Computed properties of Tl3AsSeS2 (Cm)

Tl3AsSeS2 was built from Tl3AsSe3 (R3m) by replacing 66.7% of the Se by S in an ordered pattern.

How was it computed?
PBEsol: plane-wave DFT (Quantum ESPRESSO), gave the structure
G0W0@PBE: many-body GW (VASP), at the PBEsol geometry
PET-OMat-S: machine-learned potential, relaxed for itself

Computing times, on virtual CPUs of a shared server
Method | k-points | One run
PBEsol (Quantum ESPRESSO) | 5×5×5 | 2.6 min on 4 CPUs
HSE06@PBE (GPAW) | 3×3×3 | not given
G0W0@PBE (VASP) | 2×2×2 | not given
PET-OMat-S | n/a | under 1 s on 1 CPU
One run is the wall time to compute the 7-atom cell from scratch, at fixed geometry with those k-points, plus any analysis of its bands, orbitals and charges, which differs between methods.

The G0W0@PBE k-mesh misses a band edge, which was reached by a step of 0.17 eV along the PBEsol bands. Spin-orbit coupling is left out of the properties listed below, though the crystal holds Tl. The formation energy's elemental references include the S8 molecule. In PBEsol, the conduction edge lies off the points of symmetry and was only roughly located, which at times puts the electron mass 10% or more off.

What does the calculation predict?
Property | Method and value
Band gap (eV) | PBEsol gives 0.73, G0W0@PBE gives 1.20
Formation energy (eV/atom) | PBEsol gives −0.281, PET-OMat-S gives −0.320
Volume per atom (Å³) | PBEsol gives 26.26, PET-OMat-S gives 29.98
Bulk modulus (GPa) | PET-OMat-S gives 12
Harmonic-mean electron mass (m_e) | PBEsol gives 0.269

In PBEsol the gap is indirect; the valence edge is mainly S p and Tl s.

What is known of its stability?
At 0 K, PET-OMat-S finds no imaginary vibration in a supercell of 56 atoms.

Where are the atoms?
data_Tl3AsSeS2
_symmetry_space_group_name_H-M 'Cm'
_symmetry_Int_Tables_number 8
_cell_length_a 6.986
_cell_length_b 10.112
_cell_length_c 5.884
_cell_angle_alpha 90
_cell_angle_beta 117.78
_cell_angle_gamma 90
loop_
_atom_site_label
_atom_site_fract_x
_atom_site_fract_y
_atom_site_fract_z
As1 0.7029 0 0.6719
S1 0.4254 0.326 0.7383
Se1 0.6447 0 0.0516
Tl1 0.1562 0 0.5366
Tl2 0.3672 0.2122 0.1761